Relaxed structures: GaSb

One point defect at a time was put into GaSb: Ga vacancy; Sb vacancy; Ga-on-Sb antisite. The perfect cell has 36 atoms. Its lattice was held, and the atoms relaxed.

GaSb (P3m1), relaxed in r2SCAN (VASP):
{"group": "P3m1", "cell": {"a": 4.321, "c": 7.129}, "sites": [["Ga", "1b", "1/3", "2/3", 0.4995], ["Ga", "1c", "2/3", "1/3", 0.9995], ["Sb", "1b", "1/3", "2/3", 0.1257], ["Sb", "1c", "2/3", "1/3", 0.6255]]}

A neutral Ga vacancy in GaSb (P3m1), 36-atom cell, relaxed in r2SCAN (VASP):
{"group": "R3m", "cell": {"a": 12.964, "c": 21.387}, "sites": [["Ga", "3a", 0, 0, 0.2788], ["Ga", "3a", 0, 0, 0.612], ["Ga", "9b", 0.1057, 0.2115, 0.1101], ["Ga", "9b", 0.1101, 0.5551, 0.4469], ["Ga", "9b", 0.1107, 0.5553, 0.1115], ["Ga", "18c", 0.001, 0.3297, 0.9447], ["Sb", "3a", 0, 0, 0.054], ["Sb", "3a", 0, 0, 0.4033], ["Sb", "3a", 0, 0, 0.7363], ["Sb", "9b", 0.1032, 0.2064, 0.9044], ["Sb", "9b", 0.1105, 0.221, 0.2354], ["Sb", "9b", 0.1108, 0.5554, 0.2363], ["Sb", "18c", 0.0005, 0.3323, 0.0698]]}

A neutral Sb vacancy in GaSb (P3m1), 36-atom cell, relaxed in r2SCAN (VASP):
35
Lattice="0 7.4847 7.1291 -6.4819 3.7423 -7.1291 -6.4819 -3.7423 7.1291" pbc="T T T"
Sb -4.342 2.436 -4.456
Sb -6.564 6.28 -4.458
Sb -8.653 2.499 -4.439
Sb -10.833 1.26 -0.896
Sb -6.443 1.3 -0.858
Sb -2.265 1.317 -0.846
Sb -8.528 5.032 -0.845
Sb -6.465 8.605 -0.845
Ga -6.012 5.961 -0.054
Ga -8.658 2.51 -0.04
Ga -4.373 2.892 -0.013
Sb -6.456 6.217 2.647
Sb -6.505 -1.239 2.7
Sb -8.606 2.535 2.673
Sb -4.34 2.534 2.685
Sb -10.816 6.237 2.69
Sb -2.208 6.227 2.685
Ga -10.828 1.257 3.168
Ga -6.478 1.247 3.622
Ga -2.203 1.237 3.625
Ga -8.642 5.029 3.607
Ga -6.52 8.705 3.607
Ga -4.343 4.997 3.684
Sb -6.598 1.296 6.283
Sb -8.673 4.923 6.271
Sb -4.33 4.99 6.316
Ga -6.525 -1.228 7.091
Ga -9.016 2.334 7.116
Ga -10.828 6.236 7.089
Ga -4.317 2.479 7.161
Ga -6.498 6.242 7.176
Ga -2.149 6.234 7.161
Ga -4.338 4.994 10.696
Ga -6.499 1.282 10.754
Ga -8.645 4.979 10.751

A neutral Sb vacancy in GaSb (P3m1), 36-atom cell, relaxed in PBEsol (VASP):
35
Lattice="0 7.4595 7.1012 -6.4601 3.7297 -7.1012 -6.4601 -3.7297 7.1012" pbc="T T T"
Sb -4.323 2.421 -4.434
Sb -8.617 2.492 -4.42
Sb -6.541 6.258 -4.433
Sb -10.797 1.256 -0.89
Sb -6.378 1.314 -0.838
Sb -2.296 1.332 -0.827
Sb -8.475 5.042 -0.826
Sb -6.455 8.541 -0.826
Ga -4.353 3.073 -0.072
Ga -5.866 5.869 -0.099
Ga -8.613 2.505 -0.038
Sb -4.322 2.535 2.632
Sb -6.422 6.189 2.599
Sb -2.208 6.198 2.632
Sb -6.485 -1.234 2.691
Sb -8.569 2.527 2.667
Sb -10.778 6.209 2.682
Ga -10.787 1.25 3.188
Ga -6.432 1.248 3.624
Ga -2.217 1.241 3.627
Ga -8.597 5.024 3.609
Ga -6.5 8.656 3.609
Ga -4.323 4.977 3.677
Sb -6.613 1.316 6.274
Sb -8.638 4.859 6.264
Sb -4.316 4.974 6.301
Ga -9.149 2.226 7.03
Ga -6.512 -1.218 7.065
Ga -4.31 2.456 7.134
Ga -10.787 6.2 7.063
Ga -6.49 6.229 7.146
Ga -2.132 6.227 7.134
Ga -6.494 1.292 10.728
Ga -8.608 4.939 10.725
Ga -4.323 4.977 10.661

A neutral Ga-on-Sb antisite in GaSb (P3m1), 36-atom cell, relaxed in r2SCAN (VASP):
{"group": "R3m", "cell": {"a": 12.964, "c": 21.387}, "sites": [["Ga", "3a", 0, 0, 0.067], ["Ga", "3a", 0, 0, 0.2785], ["Ga", "3a", 0, 0, 0.6108], ["Ga", "3a", 0, 0, 0.9529], ["Ga", "9b", 0.1036, 0.2072, 0.1107], ["Ga", "9b", 0.1102, 0.5551, 0.4439], ["Ga", "9b", 0.1107, 0.5554, 0.1115], ["Ga", "18c", 0.0006, 0.3353, 0.6113], ["Sb", "3a", 0, 0, 0.4029], ["Sb", "3a", 0, 0, 0.7355], ["Sb", "9b", 0.1094, 0.2188, 0.902], ["Sb", "9b", 0.1105, 0.5553, 0.236], ["Sb", "9b", 0.1107, 0.5554, 0.9021], ["Sb", "18c", 0.0013, 0.331, 0.0693]]}
